Relaxed structures: CoAg2Al2

In CoAg2Al2, the spins of the Co atoms were started parallel, alternating in sign from one plane of Co to the next, or absent. Indices refer to the conventional cell of the ordered crystal (R-3m). The atoms, the lattice and the sizes of the moments relaxed in each state.

CoAg2Al2 (R-3m), spins alternating (0001) planes, relaxed in PBE (VASP):
{"group": "R-3m", "cell": {"a": 2.864, "c": 32.195}, "sites": [["Ag", "6c", 0, 0, 0.2054], ["Al", "6c", 0, 0, 0.3898], ["Co", "3a", 0, 0, 0]]}

CoAg2Al2 (started in R-3m), spins alternating (11-20) planes, relaxed in PBE (VASP):
{"group": "C2/m", "cell": {"a": 4.952, "b": 2.872, "c": 10.835, "beta": 98.57}, "sites": [["Ag", "4i", 0.2058, 0, 0.6165], ["Al", "4i", 0.1105, 0.5, 0.8319], ["Co", "2a", 0, 0, 0]]}

CoAg2Al2 (R-3m), no spin, relaxed in PBE (VASP):
{"group": "R-3m", "cell": {"a": 2.864, "c": 32.161}, "sites": [["Ag", "6c", 0, 0, 0.2055], ["Al", "6c", 0, 0, 0.3893], ["Co", "3a", 0, 0, 0]]}
